Relaxed structures: SrMgPd2

Films of SrMgPd2 were cut with (10-10) or (11-20) faces. Each has the bulk's composition, and bare surfaces. Indices refer to the conventional cell of the ordered crystal (R-3m). The in-plane lattice was held at the bulk's, and all atoms relaxed.

SrMgPd2 (R-3m), relaxed in r2SCAN (VASP):
{"group": "R-3m", "cell": {"a": 4.533, "c": 15.66}, "sites": [["Mg", "3b", 0, 0, 0.5], ["Pd", "6c", 0, 0, 0.2001], ["Sr", "3a", 0, 0, 0]]}

SrMgPd2 (R-3m), relaxed in PBEsol (VASP):
{"group": "R-3m", "cell": {"a": 4.511, "c": 15.378}, "sites": [["Mg", "3b", 0, 0, 0.5], ["Pd", "6c", 0, 0, 0.2008], ["Sr", "3a", 0, 0, 0]]}

The (10-10) surface of SrMgPd2 (R-3m), 7.8 Å film, relaxed in r2SCAN (VASP):
24
Lattice="4.5331 0 0 0 15.6631 0 0 0 19.5107" pbc="T T F"
Sr 2.267 5.285 6.517
Pd 2.267 8.338 6.705
Mg 2.267 13.929 6.829
Pd 2.267 0.834 7.059
Pd 0 7.368 7.698
Mg 0 1.877 7.842
Sr 0 10.534 7.816
Pd 0 14.614 7.964
Pd 2.267 3.023 8.814
Pd 2.267 12.647 9.037
Mg 2.267 7.808 9.215
Sr 0 5.096 9.644
Sr 2.267 0.125 9.867
Mg 0 13.076 10.296
Pd 0 8.237 10.474
Pd 0 2.198 10.697
Pd 2.267 6.27 11.547
Mg 2.267 3.344 11.668
Sr 2.267 10.351 11.695
Pd 2.267 13.516 11.813
Pd 0 4.387 12.452
Mg 0 6.956 12.681
Pd 0 12.546 12.806
Sr 0 15.599 12.993

The (10-10) surface of SrMgPd2 (R-3m), 7.8 Å film, relaxed in PBEsol (VASP):
24
Lattice="4.5105 0 0 0 15.378 0 0 0 19.5107" pbc="T T F"
Sr 2.255 5.204 6.554
Pd 2.255 8.218 6.696
Mg 2.255 13.614 6.798
Pd 2.255 0.781 7.1
Pd 0 7.251 7.69
Sr 0 10.353 7.83
Mg 0 1.834 7.854
Pd 0 14.302 7.969
Pd 2.255 2.965 8.839
Pd 2.255 12.409 9.045
Mg 2.255 7.685 9.199
Sr 0 5.029 9.642
Sr 2.255 0.097 9.869
Mg 0 12.819 10.312
Pd 0 8.095 10.466
Pd 0 2.161 10.672
Pd 2.255 6.202 11.542
Mg 2.255 3.292 11.657
Sr 2.255 10.151 11.681
Pd 2.255 13.253 11.821
Pd 0 4.345 12.41
Mg 0 6.89 12.713
Pd 0 12.286 12.814
Sr 0 15.3 12.957

The (11-20) surface of SrMgPd2 (R-3m), 13.5 Å film, relaxed in r2SCAN (VASP):
24
Lattice="7.393 -0.0497 0 -1.7968 5.557 0 0 0 24.2768" pbc="T T F"
Pd 4.924 0.568 6.525
Mg -0.898 2.779 6.474
Sr 2.798 2.754 6.507
Pd 0.672 4.939 6.525
Sr 0 0 8.676
Pd 5.171 2.215 8.712
Pd 0.425 3.293 8.712
Mg 3.696 -0.025 8.751
Pd 4.979 0.54 11.004
Mg -0.898 2.779 10.978
Sr 2.798 2.754 11.018
Pd 0.617 4.967 11.004
Sr 0 0 13.259
Mg 3.696 -0.025 13.299
Pd 5.212 2.164 13.273
Pd 0.384 3.343 13.273
Mg -0.898 2.779 15.526
Pd 5.02 0.489 15.565
Sr 2.798 2.754 15.601
Pd 0.577 5.018 15.565
Sr 0 0 17.769
Mg 3.696 -0.025 17.802
Pd 5.267 2.136 17.752
Pd 0.329 3.372 17.752

The (11-20) surface of SrMgPd2 (R-3m), 13.5 Å film, relaxed in PBEsol (VASP):
24
Lattice="7.3077 -0.0003 0 -1.7394 5.4801 0 0 0 24.2768" pbc="T T F"
Mg -0.87 2.74 6.475
Pd 4.882 0.573 6.557
Sr 2.784 2.74 6.553
Pd 0.686 4.907 6.557
Sr 0 0 8.698
Pd 5.127 2.226 8.723
Pd 0.441 3.253 8.723
Mg 3.654 0 8.775
Pd 4.935 0.558 11.011
Mg -0.87 2.74 10.984
Sr 2.784 2.74 11.025
Pd 0.633 4.922 11.011
Sr 0 0 13.252
Mg 3.654 0 13.292
Pd 5.156 2.182 13.266
Pd 0.412 3.298 13.266
Mg -0.87 2.74 15.501
Pd 4.965 0.513 15.554
Sr 2.784 2.74 15.579
Pd 0.603 4.967 15.554
Sr 0 0 17.724
Pd 5.209 2.167 17.72
Pd 0.359 3.313 17.72
Mg 3.654 0 17.802
